Relaxed structures: MnZnOTe

Biaxial strain was applied to MnZnOTe in the (0001) plane. Positive strain is tensile. Indices refer to the conventional cell of the ordered crystal (P3m1). The atoms and the rest of the lattice relaxed, so that the only stress is the imposed one.

MnZnOTe (P3m1), -2% biaxial strain in the (0001) plane, spin-polarized, relaxed in PBE (VASP):
{"group": "P3m1", "cell": {"a": 3.833, "c": 6.357}, "sites": [["Mn", "1b", "1/3", "2/3", 0.4308], ["O", "1a", 0, 0, 0.3842], ["Te", "1b", "1/3", "2/3", 0.8711], ["Zn", "1a", 0, 0, 0.0746]]}

MnZnOTe (P3m1), -1% biaxial strain in the (0001) plane, spin-polarized, relaxed in PBE (VASP):
{"group": "P3m1", "cell": {"a": 3.872, "c": 6.3}, "sites": [["Mn", "1b", "1/3", "2/3", 0.4287], ["O", "1a", 0, 0, 0.3853], ["Te", "1b", "1/3", "2/3", 0.8734], ["Zn", "1a", 0, 0, 0.0732]]}

MnZnOTe (P3m1), +1% biaxial strain in the (0001) plane, spin-polarized, relaxed in PBE (VASP):
{"group": "P3m1", "cell": {"a": 3.95, "c": 6.191}, "sites": [["Mn", "1b", "1/3", "2/3", 0.4245], ["O", "1a", 0, 0, 0.3876], ["Te", "1b", "1/3", "2/3", 0.878], ["Zn", "1a", 0, 0, 0.0705]]}

MnZnOTe (P3m1), +2% biaxial strain in the (0001) plane, spin-polarized, relaxed in PBE (VASP):
{"group": "P3m1", "cell": {"a": 3.989, "c": 6.143}, "sites": [["Mn", "1b", "1/3", "2/3", 0.4224], ["O", "1a", 0, 0, 0.3886], ["Te", "1b", "1/3", "2/3", 0.8802], ["Zn", "1a", 0, 0, 0.0695]]}

MnZnOTe (P3m1), +2% biaxial strain in the (0001) plane, other dimensions held, spin-polarized, relaxed in PBE (VASP):
{"group": "P3m1", "cell": {"a": 3.989, "c": 6.244}, "sites": [["Mn", "1b", "1/3", "2/3", 0.4254], ["O", "1a", 0, 0, 0.3852], ["Te", "1b", "1/3", "2/3", 0.8802], ["Zn", "1a", 0, 0, 0.0698]]}
